Computed properties of Sr3S2Se (P-3m1)

This crystal was built from Pb3S2Se (P-3m1; itself made from PbS by substitution) by replacing Pb by Sr.

Method
PBEsol: plane-wave DFT (our DFT code), gave the structure
HSE06: hybrid DFT (VASP), at the PBEsol geometry
HISS+SOC: hybrid DFT (our DFT code), at the PBEsol geometry

Computing times, on virtual CPUs of a shared AMD EPYC server
Method | k-points | One run
PBEsol (our DFT code) | 7×7×3 | 13 s on 1 CPU
r2SCAN (our DFT code) | 7×7×3 | 22 s on 1 CPU
rMGGAC (VASP) | 7×7×3 | not given
HISS+SOC (our DFT code) | 4×4×2 | 2.4 min on 2 CPUs
HSE06 (VASP) | 4×4×2 | not given
RPA@r2SCAN (VASP) | n/a | not given
One run is the wall time to compute the 6-atom cell from scratch, at fixed geometry with those k-points, plus any analysis of its bands, orbitals and charges, which differs between methods. The RPA's time for a cell covers about twenty starts of its program, on the primitive cell and several k-meshes, which count as one run.

The formation energy's elemental references include the S8 molecule. For the thermal conductivity, force constants were fitted to randomly displaced supercells, with k-meshes of their own, for the phonons' Boltzmann equation with three-phonon, four-phonon and isotope scattering. The crystal is perfect, ordered and at its 0 K volume, and conduction and scattering by electrons are left out. With r2SCAN or PBEsol, half of about 90 measured crystals came within a fifth and nine in ten within a factor of 2, not counting the softest and most anharmonic, for which no value is given. A random alloy can conduct several times less than an ordered one, and tens of times less if its masses differ widely. A learned potential lacks long-range dipole forces, and is typically 10 to 25% from DFT. HISS is a doubly range-separated hybrid on PBE, with exact exchange only at middle range.

Structure
Trigonal, P-3m1 (No. 164), with a = 4.273 Å, c = 10.476 Å
S 2d (1/3, 2/3, 0.3371)
Se 1a (0, 0, 0)
Sr 2d (2/3, 1/3, 0.1743), 1b (0, 0, 1/2)

Properties
Band gap (eV): PBEsol gives 2.11, HSE06 gives 3.14, HISS+SOC gives 3.41
Formation energy (eV/atom): PBEsol gives −2.163
Volume per atom (Å³): PBEsol gives 27.61
Mean lattice thermal conductivity at 300 K (W/(m K)): PBEsol gives 6.81

In PBEsol the gap is indirect; the valence edge is mainly Se p and S p; the conduction edge is mainly Sr d.

Stability
At 0 K, PBEsol finds no imaginary vibration at the zone centre. The RPA's numerical error is about 5 meV per atom in a crystal with a clear gap and 15 in one without, or at times three times that, so it doesn't resolve smaller differences. In RPA@r2SCAN (VASP), at the PBEsol geometry and so with some strain energy, this crystal's formation energy from the elements is −2.486 eV/atom.